Relaxed structures: W2SSe3

A uniaxial stress strained W2SSe3 along [1-100]. Positive strain is tensile. The atoms and the rest of the lattice relaxed, so that the only stress is the imposed one.

W2SSe3 (P3m1), relaxed in rVV10 (Quantum ESPRESSO):
{"group": "P3m1", "cell": {"a": 3.31, "c": 12.944}, "sites": [["S", "1a", 0, 0, 0.1238], ["Se", "1a", 0, 0, 0.3753], ["Se", "1c", "2/3", "1/3", 0.621], ["Se", "1c", "2/3", "1/3", 0.8845], ["W", "1a", 0, 0, 0.7527], ["W", "1c", "2/3", "1/3", 0.2427]]}

W2SSe3 (P3m1), -0.75% uniaxial strain along [1-100], relaxed in r2SCAN+D3(BJ) (our DFT code):
{"group": "Cm", "cell": {"a": 5.61, "b": 3.268, "c": 12.924, "beta": 90.0}, "sites": [["S", "2a", 0.001, 0, 0.1253], ["Se", "2a", 0.001, 0, 0.3737], ["Se", "2a", 0.1656, 0.5, 0.6228], ["Se", "2a", 0.1656, 0.5, 0.8827], ["W", "2a", 0.1671, 0.5, 0.2429], ["W", "2a", 0.4996, 0.5, 0.7527]]}

W2SSe3 (P3m1), -0.75% uniaxial strain along [1-100], relaxed in rVV10 (Quantum ESPRESSO):
{"group": "Cm", "cell": {"a": 5.69, "b": 3.315, "c": 12.962, "beta": 90.0}, "sites": [["S", "2a", 0.0008, 0, 0.1238], ["Se", "2a", 0.0008, 0, 0.3754], ["Se", "2a", 0.1658, 0.5, 0.6209], ["Se", "2a", 0.1658, 0.5, 0.8846], ["W", "2a", 0.1669, 0.5, 0.2427], ["W", "2a", 0.4998, 0.5, 0.7527]]}

W2SSe3 (P3m1), -0.75% uniaxial strain along [1-100], relaxed in r2SCAN+rVV10 (VASP):
{"group": "Cm", "cell": {"a": 5.611, "b": 3.269, "c": 13.008, "beta": 90.0}, "sites": [["S", "2a", 0.001, 0, 0.126], ["Se", "2a", 0.0009, 0, 0.3728], ["Se", "2a", 0.1657, 0.5, 0.6236], ["Se", "2a", 0.1657, 0.5, 0.882], ["W", "2a", 0.1671, 0.5, 0.2429], ["W", "2a", 0.4996, 0.5, 0.7527]]}

W2SSe3 (P3m1), +0.75% uniaxial strain along [1-100], relaxed in r2SCAN+D3(BJ) (our DFT code):
{"group": "Cm", "cell": {"a": 5.695, "b": 3.258, "c": 12.892, "beta": 90.0}, "sites": [["S", "2a", 0.0007, 0, 0.1255], ["Se", "2a", 0.0006, 0, 0.3735], ["Se", "2a", 0.3326, 0, 0.623], ["Se", "2a", 0.3327, 0, 0.8825], ["W", "2a", 0.3335, 0, 0.2429], ["W", "2a", 0.4999, 0.5, 0.7527]]}

W2SSe3 (P3m1), +0.75% uniaxial strain along [1-100], relaxed in rVV10 (Quantum ESPRESSO):
{"group": "Cm", "cell": {"a": 5.776, "b": 3.305, "c": 12.925, "beta": 90.0}, "sites": [["S", "2a", 0.0012, 0, 0.124], ["Se", "2a", 0.0012, 0, 0.3752], ["Se", "2a", 0.3321, 0, 0.6211], ["Se", "2a", 0.3321, 0, 0.8844], ["W", "2a", 0.334, 0, 0.2427], ["W", "2a", 0.4994, 0.5, 0.7527]]}

W2SSe3 (P3m1), +0.75% uniaxial strain along [1-100], relaxed in r2SCAN+rVV10 (VASP):
{"group": "Cm", "cell": {"a": 5.696, "b": 3.259, "c": 12.974, "beta": 90.0}, "sites": [["S", "2a", 0.0004, 0, 0.1262], ["Se", "2a", 0.0004, 0, 0.3727], ["Se", "2a", 0.3329, 0, 0.6238], ["Se", "2a", 0.3329, 0, 0.8818], ["W", "2a", 0.0002, 0, 0.7527], ["W", "2a", 0.3332, 0, 0.2429]]}

W2SSe3 (P3m1), +1.5% uniaxial strain along [1-100], relaxed in r2SCAN+D3(BJ) (our DFT code):
{"group": "Cm", "cell": {"a": 5.737, "b": 3.254, "c": 12.877, "beta": 90.01}, "sites": [["S", "2a", 0.0014, 0, 0.1257], ["Se", "2a", 0.0014, 0, 0.3734], ["Se", "2a", 0.3318, 0, 0.6231], ["Se", "2a", 0.3319, 0, 0.8823], ["W", "2a", 0.3338, 0, 0.2429], ["W", "2a", 0.4996, 0.5, 0.7527]]}

W2SSe3 (P3m1), +1.5% uniaxial strain along [1-100], relaxed in rVV10 (Quantum ESPRESSO):
{"group": "Cm", "cell": {"a": 5.819, "b": 3.3, "c": 12.907, "beta": 90.01}, "sites": [["S", "2a", 0.0025, 0, 0.124], ["Se", "2a", 0.0025, 0, 0.3751], ["Se", "2a", 0.3307, 0, 0.6212], ["Se", "2a", 0.3308, 0, 0.8843], ["W", "2a", 0.3348, 0, 0.2427], ["W", "2a", 0.4986, 0.5, 0.7527]]}

W2SSe3 (P3m1), +1.5% uniaxial strain along [1-100], relaxed in r2SCAN+rVV10 (VASP):
{"group": "Cm", "cell": {"a": 5.738, "b": 3.255, "c": 12.956, "beta": 90.01}, "sites": [["S", "2a", 0.0012, 0, 0.1263], ["Se", "2a", 0.0012, 0, 0.3726], ["Se", "2a", 0.332, 0, 0.6239], ["Se", "2a", 0.3321, 0, 0.8817], ["W", "2a", 0.3336, 0, 0.2429], ["W", "2a", 0.4999, 0.5, 0.7527]]}

W2SSe3 (P3m1), +1.5% uniaxial strain along [1-100], other dimensions held, relaxed in r2SCAN+D3(BJ) (our DFT code):
{"group": "Cm", "cell": {"a": 5.737, "b": 3.263, "c": 12.904, "beta": 90.0}, "sites": [["S", "2a", 0.0013, 0, 0.8741], ["Se", "2a", 0.0012, 0, 0.6271], ["Se", "2a", 0.332, 0, 0.3765], ["Se", "2a", 0.3321, 0, 0.118], ["W", "2a", 0.3338, 0, 0.7571], ["W", "2a", 0.4996, 0.5, 0.2473]]}

W2SSe3 (P3m1), +1.5% uniaxial strain along [1-100], other dimensions held, relaxed in rVV10 (Quantum ESPRESSO):
{"group": "Cm", "cell": {"a": 5.819, "b": 3.31, "c": 12.944, "beta": 90.0}, "sites": [["S", "2a", 0.0014, 0, 0.8755], ["Se", "2a", 0.0013, 0, 0.6253], ["Se", "2a", 0.332, 0, 0.3784], ["Se", "2a", 0.332, 0, 0.1162], ["W", "2a", 0.3338, 0, 0.7573], ["W", "2a", 0.4996, 0.5, 0.2473]]}

W2SSe3 (P3m1), +1.5% uniaxial strain along [1-100], other dimensions held, relaxed in r2SCAN+rVV10 (VASP):
{"group": "Cm", "cell": {"a": 5.738, "b": 3.264, "c": 12.991, "beta": 90.0}, "sites": [["S", "2a", 0.0013, 0, 0.8733], ["Se", "2a", 0.0012, 0, 0.6279], ["Se", "2a", 0.332, 0, 0.3756], ["Se", "2a", 0.332, 0, 0.1187], ["W", "2a", 0.3338, 0, 0.7572], ["W", "2a", 0.4996, 0.5, 0.2472]]}
